Trigonal MgBeHg2Te4 from first principles

This crystal was modelled from MgBeZn2Te4 (P3m1; itself made from ZnTe by substitution) by replacing Zn by Hg.

Method
PBEsol: plane-wave DFT (VASP), gave the structure
HSE06: hybrid DFT (VASP), relaxed for itself
PET-MAD-S 1.6: machine-learned potential, relaxed for itself

Computing times, on virtual CPUs of a shared Intel Xeon server
Method | k-points | One run
PBEsol (VASP) | 7×7×2 | 54 s on 1 CPU
HLE17 (VASP) | 7×7×2 | 7.9 min on 1 CPU
r2SCAN (VASP) | 7×7×2 | 4.4 min on 1 CPU
r2SCAN0 (VASP) | 4×4×1 | 3.7 min on 2 CPUs
HSE06 (VASP) | 4×4×1 | 3.3 min on 2 CPUs
PET-MAD-S 1.6 | n/a | under 1 s on 1 CPU
One run is the wall time to compute the 8-atom cell from scratch, at fixed geometry with those k-points, plus any analysis of its bands, orbitals and charges, which differs between methods. Semilocal runs correct the energies, forces and stresses of r2SCAN0 (VASP) and HSE06 (VASP) for a coarse k-mesh, and a single run's time leaves them out.

Spin-orbit coupling is left out of the properties listed below, though the crystal holds Hg and Te. The HSE06 k-mesh is coarse, which can put its gap about 0.05 eV off.

Structure
The crystal is trigonal (P3m1). Its primitive cell in JSON:
{"lattice_angstrom": [[4.425, 0.0, 0.0], [-2.2125, 3.8322, 0.0], [0.0, 0.0, 14.6997]], "species": ["Be", "Mg", "Hg", "Hg", "Te", "Te", "Te", "Te"], "fractional": [[0.6667, 0.3333, 0.2494], [0.3333, 0.6667, 0.0134], [0.3333, 0.6667, 0.4903], [0.6667, 0.3333, 0.7543], [0.3333, 0.6667, 0.2039], [0.6667, 0.3333, 0.415], [0.3333, 0.6667, 0.6796], [0.6667, 0.3333, 0.9441]]}

Properties
Property | PBEsol | HSE06 | PET-MAD-S 1.6
Band gap (eV) | 0.24 | 0.99 | n/a
Formation energy (eV/atom) | −0.284 | −0.438 | −0.428
Volume per atom (Å³) | 31.16 | 31.68 | 31.85
Bulk modulus (GPa) | 43 | n/a | 41
Harmonic-mean electron mass (m_e) | n/a | 0.092 | n/a

The PBEsol gap is so narrow that the bands may be crossed or inverted. In GPAW, PBEsol gives a band gap of 0.32 eV. r2SCAN0 typically makes a semiconductor's gap 0.7 eV too wide. The hybrid r2SCAN0 in the program VASP disagrees on the band gap, giving 1.87 eV.

Stability
At 0 K, PBEsol finds no imaginary vibration at the zone centre.